Crystal record: Cu2NiZr2F14 (C2/m)

The starting structure is that of Zr2Ag2ZnF14 (C2/m), with Zn replaced by Ni, and Ag replaced by Cu.

VASP relaxed the atoms and the lattice in PBE+U, with PBE PAW potentials (F, Ni_pv, Cu, Zr_sv), a 520 eV cutoff, Gaussian smearing of 0.05 eV, U = 6.2 eV on Ni d and 4×4×3 k-points along the computed cell's own vectors. r2SCAN was run once at that geometry, with no U, from the same starting spins. The spins are collinear and spin–orbit coupling is left out, so no moment has an orbital part. An atom's moment is the part within a sphere round it, so the atoms' moments needn't add up to the cell's. In a test, such moments on V to Ni lay typically 0.2 to 0.4 μB from measured ordered moments. In a test, a search of spin orders like the one below ended with antiparallel spins for three in four known antiferromagnets, and with parallel ones for seven in eight ferromagnets.

Computing times, on virtual CPUs of a shared server
Method | k-points | Work | Runs | Total CPU time
PBE+U (VASP) | 4×4×3 | 1 cell of 19 atoms, relaxed | 6 | 2.2 h
r2SCAN (VASP) | 4×4×3 | 1 cell of 19 atoms, fixed geometry | 1 | 73 min
A total includes any relaxation, mostly from another method's geometry, and further runs for band edges, spin states, other properties or references, whose cells and meshes can differ.

The PBE+U formation energy is against the pure elements, each relaxed by the same method but with no U on Ni. It includes the fitted corrections of Wang et al. (2021) that the Materials Project uses: −0.462 eV for each F and −2.541 eV for each Ni. In a test on known compounds, such values lay typically 0.05 eV per atom from measured enthalpies, and over 0.18 in one case of ten. It doesn't show whether the crystal is stable against other compounds.

Net spin moment of the 19-atom cell: PBE+U gives 2.00 μB, r2SCAN gives 2.00 μB
Formation energy: PBE+U gives −3.097 eV/atom
Volume: PBE+U gives 13.93 Å³ per atom

In PBE+U the state given has antiparallel spins that don't cancel, and a gap at the computed k-points. Its spins started with sizes of 3 μB on Ni and 1 μB on Cu. The crystal was first relaxed from a start with parallel spins, and two other patterns of signs were then tried at that geometry. The lower lay 46 meV per atom of Cu or Ni below the first state, so it was relaxed in its turn and is the one given. The first had parallel spins, with a net moment of 4.00 μB for this cell. An order that wasn't tried may lie lower. The relaxation kept the symmetry of the atoms and their starting spins. Any distortions of under 0.02 Å were then averaged out.

The crystal is monoclinic (C2/m). Its 19-atom cell in POSCAR format:
Cu2NiZr2F14
1.0
4.49 -3.2262 0.1444
4.49 3.2262 0.1444
0.1477 0 9.1414
F Ni Cu Zr
14 1 2 2
Direct
0 0 0
0.2333 0.6285 0.8501
0.6285 0.2333 0.8501
0.7035 0.7035 0.8936
0.1181 0.1181 0.6987
0.0191 0.6299 0.62
0.6299 0.0191 0.62
0.5 0.5 0.5
0.3701 0.9809 0.38
0.9809 0.3701 0.38
0.8819 0.8819 0.3013
0.2965 0.2965 0.1064
0.3715 0.7667 0.1499
0.7667 0.3715 0.1499
0.5 0.5 0
0.3177 0.3177 0.6087
0.6823 0.6823 0.3913
0.9043 0.9043 0.7889
0.0957 0.0957 0.2111

Spin moments in μB, in the same order of atoms:
PBE+U: 0.00 0.02 0.02 0.02 0.04 0.06 0.06 0.00 −0.06 −0.06 −0.04 0.02 0.02 0.02 1.85 0.66 −0.66 0.02 0.00
r2SCAN: 0.00 0.03 0.03 0.03 0.04 0.05 0.05 0.00 −0.05 −0.05 −0.04 0.02 0.03 0.03 1.78 0.76 −0.76 0.02 0.00